Relaxed structures: WC

Biaxial strain was applied to WC in the (10-10) plane. Positive strain is tensile. The atoms and the rest of the lattice relaxed, so that the only stress is the imposed one.

WC (P-6m2), relaxed in revPBE (SIESTA):
{"group": "P-6m2", "cell": {"a": 2.932, "c": 2.856}, "sites": [["C", "1f", "2/3", "1/3", 0.5], ["W", "1a", 0, 0, 0]]}

WC (P-6m2), +0.75% biaxial strain in the (10-10) plane, relaxed in PBEsol (our DFT code):
{"group": "Amm2", "cell": {"a": 2.85, "b": 2.92, "c": 4.997}, "sites": [["C", "2b", 0.5, 0, 0.3337], ["W", "2a", 0, 0, 0.9996]]}

WC (P-6m2), +0.75% biaxial strain in the (10-10) plane, relaxed in r2SCAN (our DFT code):
{"group": "Amm2", "cell": {"a": 2.858, "b": 2.934, "c": 5.023}, "sites": [["C", "2b", 0.5, 0, 0.3336], ["W", "2a", 0, 0, 0.9997]]}

WC (P-6m2), +1.5% biaxial strain in the (10-10) plane, relaxed in PBEsol (our DFT code):
{"group": "Amm2", "cell": {"a": 2.871, "b": 2.942, "c": 4.976}, "sites": [["C", "2b", 0.5, 0, 0.3341], ["W", "2a", 0, 0, 0.9992]]}

WC (P-6m2), +1.5% biaxial strain in the (10-10) plane, relaxed in r2SCAN (our DFT code):
{"group": "Amm2", "cell": {"a": 2.88, "b": 2.955, "c": 5.003}, "sites": [["C", "2b", 0.5, 0, 0.6661], ["W", "2a", 0, 0, 0.0005]]}

WC (P-6m2), +2.25% biaxial strain in the (10-10) plane, relaxed in PBEsol (our DFT code):
{"group": "Amm2", "cell": {"a": 2.892, "b": 2.963, "c": 4.957}, "sites": [["C", "2b", 0.5, 0, 0.6656], ["W", "2a", 0, 0, 0.001]]}

WC (P-6m2), +2.25% biaxial strain in the (10-10) plane, relaxed in PBE (VASP):
{"group": "Amm2", "cell": {"a": 2.915, "b": 2.99, "c": 5.002}, "sites": [["C", "2b", 0.5, 0, 0.6658], ["W", "2a", 0, 0, 0.0009]]}

WC (P-6m2), +2.25% biaxial strain in the (10-10) plane, relaxed in r2SCAN (our DFT code):
{"group": "Amm2", "cell": {"a": 2.901, "b": 2.977, "c": 4.983}, "sites": [["C", "2b", 0.5, 0, 0.3341], ["W", "2a", 0, 0, 0.9992]]}

WC (P-6m2), +2.25% biaxial strain in the (10-10) plane, relaxed in revPBE (SIESTA):
{"group": "Amm2", "cell": {"a": 2.92, "b": 2.998, "c": 5.017}, "sites": [["C", "2b", 0.5, 0, 0.3342], ["W", "2a", 0, 0, 0.9992]]}

WC (P-6m2), +2.25% biaxial strain in the (10-10) plane, other dimensions held, relaxed in PBEsol (our DFT code):
{"group": "Amm2", "cell": {"a": 2.892, "b": 2.963, "c": 5.02}, "sites": [["C", "2b", 0.5, 0, 0.6661], ["W", "2a", 0, 0, 0.0006]]}

WC (P-6m2), +2.25% biaxial strain in the (10-10) plane, other dimensions held, relaxed in r2SCAN (our DFT code):
{"group": "Amm2", "cell": {"a": 2.901, "b": 2.977, "c": 5.043}, "sites": [["C", "2b", 0.5, 0, 0.3337], ["W", "2a", 0, 0, 0.9996]]}
